Y3NiLiCuAl3 (P-62c)

Y3NiLiCuAl3 was built from Y3NiCu2Al3 (P-62m) by replacing 50% of the Cu by Li in an ordered pattern.

How was it computed?
PBEsol: plane-wave DFT (Quantum ESPRESSO), gave the structure
PET-OMat-S: machine-learned potential, relaxed for itself
r2SCAN: meta-GGA DFT (GPAW), at the PBEsol geometry

Computing times, on virtual CPUs of a shared Intel Xeon server
Method | k-points | One run
PBEsol (Quantum ESPRESSO) | 5×5×4 | 4.2 min on 8 CPUs
r2SCAN (GPAW) | 5×5×4 | not given
PET-OMat-S | n/a | under 1 s on 1 CPU
PBEsol+DMFT (w2dynamics) | 6×6×4 | not given
One run is the wall time to compute the 18-atom cell from scratch, at fixed geometry with those k-points, plus any analysis of its bands, orbitals and charges, which differs between methods. DMFT's k-points and times are for primitive cells, which can have fewer atoms, and one run covers its bands and all the iterations of its loop.

The properties listed below are for a state with no moment on Ni. The density of states is a broadened average over interpolated bands, and can be 20% or more from the value at the Fermi level itself.

Where are the atoms?
The crystal is hexagonal (P-62c). Its primitive cell in extended XYZ format, in Å:
18
Lattice="6.9492 0 0 -3.4746 6.0182 0 0 0 8.102" pbc="T T T"
Al -0.754 1.391 2.025
Al 6.121 1.349 6.076
Al -1.893 5.976 2.025
Al 1.582 0.043 6.076
Al 2.647 4.669 2.025
Al 2.72 4.627 6.076
Ni 0 0 0
Ni 0 0 4.051
Li 3.475 2.006 2.025
Li 0 4.012 6.076
Cu 3.475 2.006 6.076
Cu 0 4.012 2.025
Y -2.063 3.573 0
Y -2.063 3.573 4.051
Y 4.126 0 0
Y 4.126 0 4.051
Y 1.411 2.445 0
Y 1.411 2.445 4.051

What does the calculation predict?
Property | PBEsol | PET-OMat-S | r2SCAN
Formation energy (eV/atom) | −0.409 | −0.415 | n/a
Volume per atom (Å³) | 18.82 | 19.40 | n/a
Bulk modulus (GPa) | n/a | 69 | n/a
Density of states within 0.4 eV of E_F (states/eV per atom) | 0.79 | n/a | 0.72

It has no band gap in PBEsol. Dynamical mean-field theory (PBEsol+DMFT in w2dynamics; U = 8.5 eV and J = 0.93 eV on Ni d) describes the paramagnet at 600 K. Such results depend on U and J. The paramagnet is a Fermi liquid. It has a mass enhancement of 1.0 and no large unscreened d moment.

What is known of its stability?
At 0 K, PET-OMat-S finds no imaginary vibration at the zone centre. Its PBEsol energy of mixing from Y3NiCu2Al3 and Y3NiLi2Al3 in the P-62m structure is +8 meV/atom.